Relaxed structures: MgVO3

In MgVO3, every Mg atom was replaced by Ca, Ni, Zn or Cd. Each began in the structure of MgVO3, and the atoms and the lattice relaxed within its symmetry.

CaVO3 (Cmcm), spin-polarized, relaxed in r2SCAN (VASP):
{"group": "Cmcm", "cell": {"a": 5.496, "b": 11.446, "c": 5.342}, "sites": [["Ca", "4c", 0, 0.4009, 0.75], ["O", "4c", 0, 0.205, 0.75], ["O", "8e", 0.2246, 0, 0], ["V", "4c", 0, 0.059, 0.75]]}

NiVO3 (Cmcm), spin-polarized, relaxed in PBEsol (VASP) (doubtful):
{"group": "Cmcm", "cell": {"a": 5.327, "b": 9.482, "c": 5.215}, "sites": [["Ni", "4c", 0, 0.4434, 0.75], ["O", "4c", 0, 0.2443, 0.75], ["O", "8e", 0.2316, 0, 0], ["V", "4c", 0, 0.0717, 0.75]]}

CdVO3 (Cmcm), spin-polarized, relaxed in PBEsol (VASP):
{"group": "Cmcm", "cell": {"a": 5.526, "b": 11.058, "c": 5.274}, "sites": [["Cd", "4c", 0, 0.4042, 0.75], ["O", "4c", 0, 0.2127, 0.75], ["O", "8e", 0.2223, 0, 0], ["V", "4c", 0, 0.0626, 0.75]]}
